Monoclinic InAuP2O6 from first principles

InAuP2O6 was modelled from InCuP2O6 (C2; itself made from ZnPS3 by substitution) by replacing Cu by Au.

Method
PBE+D3(BJ): plane-wave DFT (VASP), gave the structure
MACE-MPA-0+D3(BJ): machine-learned potential, relaxed for itself

Computing times, on virtual CPUs of a shared server
Method | k-points | One run
PBE+D3(BJ) (VASP) | 6×6×5 | 3.5 min on 2 CPUs
MACE-MPA-0+D3(BJ) | n/a | under 1 s on 1 CPU
One run is the wall time to compute the 10-atom cell from scratch, at fixed geometry with those k-points, plus any analysis of its bands, orbitals and charges, which differs between methods.

A machine-learned potential finds that this structure, once disturbed, distorts and gains at least 21 meV per atom. The formation energy's elemental references include orthorhombic P.

Structure
data_InAuP2O6
_symmetry_space_group_name_H-M 'C2'
_symmetry_Int_Tables_number 5
_cell_length_a 5.501
_cell_length_b 9.245
_cell_length_c 5.818
_cell_angle_alpha 90
_cell_angle_beta 95.85
_cell_angle_gamma 90
loop_
_atom_site_label
_atom_site_fract_x
_atom_site_fract_y
_atom_site_fract_z
O1 0.2556 0.1215 0.2418
O2 0.1742 0.0207 0.6989
O3 0.188 0.8464 0.1991
P1 0.0565 0.0034 0.1834
Au1 0 0.3546 0
In1 0 0.6612 0

In has 4 O at 2.08 to 2.26 Å; P has 3 O at 1.51 to 1.62 Å.

Properties
Property | Method and value
Band gap (eV) | PBE+D3(BJ) gives 1.25
Formation energy (eV/atom) | PBE+D3(BJ) gives −1.396, MACE-MPA-0+D3(BJ) gives −1.551
Volume per atom (Å³) | PBE+D3(BJ) gives 14.72, MACE-MPA-0+D3(BJ) gives 14.62
Harmonic-mean electron mass (m_e) | PBE+D3(BJ) gives 1.161

In PBE+D3(BJ) the gap is indirect; the valence edge is mainly O p and Au d; the conduction edge is mainly Au d, O p and In s. Local-orbital PBE+D3 in the program SIESTA has no result, as it relaxes the crystal to another structure.

Stability
At 0 K, MACE-MPA-0+D3(BJ) finds it unstable, with imaginary vibration at the zone centre (down to 71i cm⁻¹).